Computed properties of Tl2O2ClBr (Pmm2)

The starting structure is a calculated one from the Open Quantum Materials Database.

Method
The geometry is from HSE06+D3 (VASP, 520 eV cutoff) under symmetry constraints. Single-point runs followed with G0W0@HSE06 (VASP). Values from r2SCAN+D3(BJ) (VASP) and the machine-learned potential MACE-MPA-0+D3(BJ) follow a separate relaxation.

Computing times, on virtual CPUs of a shared Intel Xeon server
Method | k-points | One run
HSE06+D3 (VASP) | 4×4×2 | not given
r2SCAN+D3(BJ) (VASP) | 7×6×3 | not given
r2SCAN+D3(BJ) (GPAW) | 7×6×3 | 6.8 min on 2 CPUs
SCAN+rVV10 (VASP) | 7×6×3 | not given
DD-PBE0 (VASP) | 4×4×2 | not given
G0W0@HSE06 (VASP) | 4×4×2 | not given
QSGW (VASP) | 3×2×1 | not given
MACE-MPA-0+D3(BJ) | n/a | under 1 s on 1 CPU
One run is the wall time to compute the 6-atom cell from scratch, at fixed geometry with those k-points, plus any analysis of its bands, orbitals and charges, which differs between methods. One run of DD-PBE0 (VASP) leaves out the run for its permittivity. Semilocal runs correct the energies, forces and stresses of HSE06+D3 (VASP) for a coarse k-mesh, and a single run's time leaves them out.

The G0W0@HSE06 gap is rough, as its basis and k-mesh aren't fully converged. Spin-orbit coupling is left out of the properties listed below, though the crystal holds Tl. The formation energy's elemental references include the Br2 molecule. HSE06+D3 (VASP): In tests on layered crystals, this functional mostly had a layer's own lattice within 1%, but put the layers 2 to 3% too far apart. The HSE06+D3 k-mesh is coarse, which can put its gap about 0.05 eV off.

Structure
The crystal is orthorhombic (Pmm2). Its primitive cell in POSCAR format:
Tl2O2ClBr
1.0
3.729 0 0
0 4.147 0
0 0 8.6733
O Cl Br Tl
2 1 1 2
Direct
0 0.5 0.0831
0.5 0 0.1635
0.5 0 0.7916
0 0.5 0.4749
0 0 0.001
0.5 0.5 0.2478

Stability
At 0 K, MACE-MPA-0+D3(BJ) finds no imaginary vibration in a supercell of 24 atoms.

Properties
Property | Method and value
Band gap (eV) | HSE06+D3 gives 1.81, G0W0@HSE06 gives 2.06, r2SCAN+D3(BJ) gives 1.02
Formation energy (eV/atom) | r2SCAN+D3(BJ) gives −0.855, MACE-MPA-0+D3(BJ) gives −0.893
Volume per atom (Å³) | HSE06+D3 gives 22.35, r2SCAN+D3(BJ) gives 22.07, MACE-MPA-0+D3(BJ) gives 23.28
Bulk modulus (GPa) | MACE-MPA-0+D3(BJ) gives 22
Harmonic-mean electron mass (m_e) | HSE06+D3 gives 0.261, r2SCAN+D3(BJ) gives 0.237

In HSE06+D3 the gap is indirect. QSGW tends to overestimate gaps. The self-consistent QSGW in the program VASP gives a band gap of 2.60 eV.